Relaxed structures: TaNi3GeSi3

Biaxial strain was applied to TaNi3GeSi3 in the (001) plane. Positive strain is tensile. Indices refer to the conventional cell of the ordered crystal (Pm). The atoms and the rest of the lattice relaxed, so that the only stress is the imposed one.

TaNi3GeSi3 (Pm), relaxed in revTPSS (VASP):
{"group": "Pm", "cell": {"a": 5.667, "b": 2.868, "c": 6.428, "beta": 91.27}, "sites": [["Ge", "1b", 0.3539, 0.5, 0.0524], ["Ni", "1a", 0.4933, 0, 0.3369], ["Ni", "1b", 0.0111, 0.5, 0.8071], ["Ni", "1b", 0.4787, 0.5, 0.6873], ["Si", "1a", 0.1747, 0, 0.5644], ["Si", "1a", 0.6993, 0, 0.8894], ["Si", "1b", 0.7967, 0.5, 0.4737], ["Ta", "1a", 0.9922, 0, 0.1888]]}

TaNi3GeSi3 (Pm), relaxed in PBE (SIESTA):
{"group": "Pm", "cell": {"a": 5.727, "b": 2.948, "c": 6.509, "beta": 91.52}, "sites": [["Ge", "1b", 0.3507, 0.5, 0.0523], ["Ni", "1a", 0.4941, 0, 0.3366], ["Ni", "1b", 0.0059, 0.5, 0.8044], ["Ni", "1b", 0.4847, 0.5, 0.6877], ["Si", "1a", 0.175, 0, 0.5663], ["Si", "1a", 0.6978, 0, 0.8941], ["Si", "1b", 0.7986, 0.5, 0.4686], ["Ta", "1a", 0.9932, 0, 0.1899]]}

TaNi3GeSi3 (Pm), -0.75% biaxial strain in the (001) plane, relaxed in PBEsol (VASP):
{"group": "Pm", "cell": {"a": 5.619, "b": 2.879, "c": 6.482, "beta": 91.49}, "sites": [["Ge", "1b", 0.3543, 0.5, 0.0537], ["Ni", "1a", 0.4908, 0, 0.3371], ["Ni", "1b", 0.0112, 0.5, 0.8053], ["Ni", "1b", 0.4813, 0.5, 0.689], ["Si", "1a", 0.1747, 0, 0.5652], ["Si", "1a", 0.701, 0, 0.8894], ["Si", "1b", 0.7946, 0.5, 0.4705], ["Ta", "1a", 0.992, 0, 0.1897]]}

TaNi3GeSi3 (Pm), -0.75% biaxial strain in the (001) plane, relaxed in revTPSS (VASP):
{"group": "Pm", "cell": {"a": 5.624, "b": 2.847, "c": 6.479, "beta": 91.34}, "sites": [["Ge", "1b", 0.3555, 0.5, 0.0529], ["Ni", "1a", 0.4917, 0, 0.3377], ["Ni", "1b", 0.0135, 0.5, 0.8065], ["Ni", "1b", 0.4782, 0.5, 0.6878], ["Si", "1a", 0.1739, 0, 0.563], ["Si", "1a", 0.7009, 0, 0.8884], ["Si", "1b", 0.7957, 0.5, 0.4744], ["Ta", "1a", 0.9906, 0, 0.1893]]}

TaNi3GeSi3 (Pm), -0.75% biaxial strain in the (001) plane, relaxed in PBE (SIESTA):
{"group": "Pm", "cell": {"a": 5.684, "b": 2.926, "c": 6.562, "beta": 91.61}, "sites": [["Ge", "1b", 0.3522, 0.5, 0.0529], ["Ni", "1a", 0.4924, 0, 0.3375], ["Ni", "1b", 0.0084, 0.5, 0.8037], ["Ni", "1b", 0.484, 0.5, 0.688], ["Si", "1a", 0.1743, 0, 0.565], ["Si", "1a", 0.6993, 0, 0.893], ["Si", "1b", 0.7976, 0.5, 0.4694], ["Ta", "1a", 0.9918, 0, 0.1905]]}

TaNi3GeSi3 (Pm), +0.75% biaxial strain in the (001) plane, relaxed in PBEsol (VASP):
{"group": "Pm", "cell": {"a": 5.704, "b": 2.923, "c": 6.381, "beta": 91.35}, "sites": [["Ge", "1b", 0.3514, 0.5, 0.0534], ["Ni", "1a", 0.4941, 0, 0.3355], ["Ni", "1b", 0.007, 0.5, 0.8065], ["Ni", "1b", 0.4822, 0.5, 0.6881], ["Si", "1a", 0.176, 0, 0.5679], ["Si", "1a", 0.6979, 0, 0.8911], ["Si", "1b", 0.7964, 0.5, 0.469], ["Ta", "1a", 0.9949, 0, 0.1885]]}

TaNi3GeSi3 (Pm), +0.75% biaxial strain in the (001) plane, relaxed in revTPSS (VASP):
{"group": "Pm", "cell": {"a": 5.709, "b": 2.89, "c": 6.379, "beta": 91.22}, "sites": [["Ge", "1b", 0.3524, 0.5, 0.0522], ["Ni", "1a", 0.495, 0, 0.336], ["Ni", "1b", 0.0088, 0.5, 0.8077], ["Ni", "1b", 0.4794, 0.5, 0.6867], ["Si", "1a", 0.1754, 0, 0.5659], ["Si", "1a", 0.6977, 0, 0.8905], ["Si", "1b", 0.7976, 0.5, 0.4729], ["Ta", "1a", 0.9938, 0, 0.1882]]}

TaNi3GeSi3 (Pm), +0.75% biaxial strain in the (001) plane, relaxed in PBE (SIESTA):
{"group": "Pm", "cell": {"a": 5.77, "b": 2.97, "c": 6.456, "beta": 91.43}, "sites": [["Ge", "1b", 0.3499, 0.5, 0.0522], ["Ni", "1a", 0.4955, 0, 0.336], ["Ni", "1b", 0.0042, 0.5, 0.8053], ["Ni", "1b", 0.4847, 0.5, 0.6874], ["Si", "1a", 0.1754, 0, 0.5677], ["Si", "1a", 0.6965, 0, 0.8945], ["Si", "1b", 0.799, 0.5, 0.4678], ["Ta", "1a", 0.9948, 0, 0.1891]]}

TaNi3GeSi3 (Pm), +1.5% biaxial strain in the (001) plane, relaxed in PBEsol (VASP):
{"group": "Pm", "cell": {"a": 5.747, "b": 2.945, "c": 6.332, "beta": 91.32}, "sites": [["Ge", "1b", 0.3501, 0.5, 0.0532], ["Ni", "1a", 0.4956, 0, 0.3346], ["Ni", "1b", 0.0049, 0.5, 0.8071], ["Ni", "1b", 0.4829, 0.5, 0.6874], ["Si", "1a", 0.1767, 0, 0.5694], ["Si", "1a", 0.6964, 0, 0.8921], ["Si", "1b", 0.7971, 0.5, 0.4682], ["Ta", "1a", 0.9963, 0, 0.188]]}

TaNi3GeSi3 (Pm), +1.5% biaxial strain in the (001) plane, relaxed in revTPSS (VASP):
{"group": "Pm", "cell": {"a": 5.751, "b": 2.911, "c": 6.33, "beta": 91.19}, "sites": [["Ge", "1b", 0.3508, 0.5, 0.0518], ["Ni", "1a", 0.4966, 0, 0.335], ["Ni", "1b", 0.0064, 0.5, 0.8082], ["Ni", "1b", 0.4802, 0.5, 0.6859], ["Si", "1a", 0.1762, 0, 0.5675], ["Si", "1a", 0.696, 0, 0.8918], ["Si", "1b", 0.7984, 0.5, 0.472], ["Ta", "1a", 0.9953, 0, 0.1878]]}

TaNi3GeSi3 (Pm), +1.5% biaxial strain in the (001) plane, relaxed in PBE (SIESTA):
{"group": "Pm", "cell": {"a": 5.813, "b": 2.992, "c": 6.406, "beta": 91.38}, "sites": [["Ge", "1b", 0.3482, 0.5, 0.0519], ["Ni", "1a", 0.4977, 0, 0.3349], ["Ni", "1b", 0.0012, 0.5, 0.8057], ["Ni", "1b", 0.4859, 0.5, 0.6866], ["Si", "1a", 0.1764, 0, 0.5693], ["Si", "1a", 0.6944, 0, 0.8963], ["Si", "1b", 0.7999, 0.5, 0.4667], ["Ta", "1a", 0.9962, 0, 0.1886]]}

TaNi3GeSi3 (Pm), +1.5% biaxial strain in the (001) plane, other dimensions held, relaxed in PBEsol (VASP):
{"group": "Pm", "cell": {"a": 5.747, "b": 2.945, "c": 6.431, "beta": 91.44}, "sites": [["Ge", "1b", 0.3503, 0.5, 0.0534], ["Ni", "1a", 0.4931, 0, 0.3361], ["Ni", "1b", 0.0066, 0.5, 0.8056], ["Ni", "1b", 0.484, 0.5, 0.6889], ["Si", "1a", 0.1765, 0, 0.5685], ["Si", "1a", 0.699, 0, 0.8911], ["Si", "1b", 0.7956, 0.5, 0.4676], ["Ta", "1a", 0.995, 0, 0.1888]]}

TaNi3GeSi3 (Pm), +1.5% biaxial strain in the (001) plane, other dimensions held, relaxed in revTPSS (VASP):
{"group": "Pm", "cell": {"a": 5.751, "b": 2.911, "c": 6.428, "beta": 91.29}, "sites": [["Ge", "1b", 0.3513, 0.5, 0.052], ["Ni", "1a", 0.4941, 0, 0.3366], ["Ni", "1b", 0.0081, 0.5, 0.8068], ["Ni", "1b", 0.481, 0.5, 0.6874], ["Si", "1a", 0.1759, 0, 0.5665], ["Si", "1a", 0.6985, 0, 0.8907], ["Si", "1b", 0.797, 0.5, 0.4715], ["Ta", "1a", 0.994, 0, 0.1885]]}

TaNi3GeSi3 (Pm), +1.5% biaxial strain in the (001) plane, other dimensions held, relaxed in PBE (SIESTA):
{"group": "Pm", "cell": {"a": 5.813, "b": 2.992, "c": 6.509, "beta": 91.54}, "sites": [["Ge", "1b", 0.348, 0.5, 0.0522], ["Ni", "1a", 0.4953, 0, 0.3366], ["Ni", "1b", 0.0029, 0.5, 0.8039], ["Ni", "1b", 0.4873, 0.5, 0.6878], ["Si", "1a", 0.1763, 0, 0.5683], ["Si", "1a", 0.6969, 0, 0.8953], ["Si", "1b", 0.7987, 0.5, 0.4662], ["Ta", "1a", 0.9947, 0, 0.1896]]}
